Monoclinic Li3PTeSe3 from first principles

Li3PTeSe3 was modelled from Cu3PSSe3 (Cm) by replacing Cu by Li, then replacing S by Te.

Method
HSE06: hybrid DFT (our DFT code), gave the structure
r2SCAN: meta-GGA DFT (our DFT code), relaxed for itself
MACE-MPA-0: machine-learned potential, relaxed for itself
MVS: meta-GGA DFT (VASP), at the HSE06 geometry

Computing times, on virtual CPUs of a shared AMD EPYC server
Method | k-points | One run
HSE06 (our DFT code) | 5×5×5 | 2.2 min on 2 CPUs
r2SCAN (our DFT code) | 5×5×5 | 91 s on 1 CPU
MVS (VASP) | 5×5×5 | not given
DD-PBE0 (VASP) | 3×3×3 | not given
MACE-MPA-0 | n/a | under 1 s on 1 CPU
One run is the wall time to compute the 8-atom cell from scratch, at fixed geometry with those k-points, plus any analysis of its bands, orbitals and charges, which differs between methods. One run of DD-PBE0 (VASP) leaves out the run for its permittivity.

Spin-orbit coupling is left out of the properties listed below, though the crystal holds Te. The formation energy's elemental references include orthorhombic P. MVS is the meta-GGA “made very simple”, a forerunner of SCAN.

Structure
The crystal is monoclinic (Cm). Its primitive cell in fractional coordinates:
a, b, c = 6.059, 6.059, 6.955 Å; α, β, γ = 117°, 117°, 89.78°
P 0.5088 0.5088 0.0187
Te 0.598 0.598 0.7474
Li 0.0387 0.0387 0.0336
Li 0.7854 0.2445 0.4947
Li 0.2445 0.7854 0.4947
Se 0.1753 0.1753 0.7864
Se 0.8531 0.4306 0.2597
Se 0.4306 0.8531 0.2597

Li has 3 Se at 2.50 to 2.75 and 1 Te at 2.71 to 2.94 Å.

Properties
Property | HSE06 | r2SCAN | MACE-MPA-0 | MVS
Band gap (eV) | 2.51 | 1.86 | n/a | 2.16
Formation energy (eV/atom) | −0.790 | −0.809 | −0.698 | n/a
Volume per atom (Å³) | 24.50 | 24.57 | 25.44 | n/a
Bulk modulus (GPa) | n/a | n/a | 22 | n/a
Harmonic-mean electron mass (m_e) | n/a | 1.088 | n/a | 1.116
Harmonic-mean hole mass (m_e) | n/a | 1.10 | n/a | 1.20

In HSE06 the gap is indirect. LDA in the program GPAW disagrees on the harmonic-mean electron mass, giving 0.804 m_e.

Stability
At 0 K, HSE06 finds no imaginary vibration at the zone centre.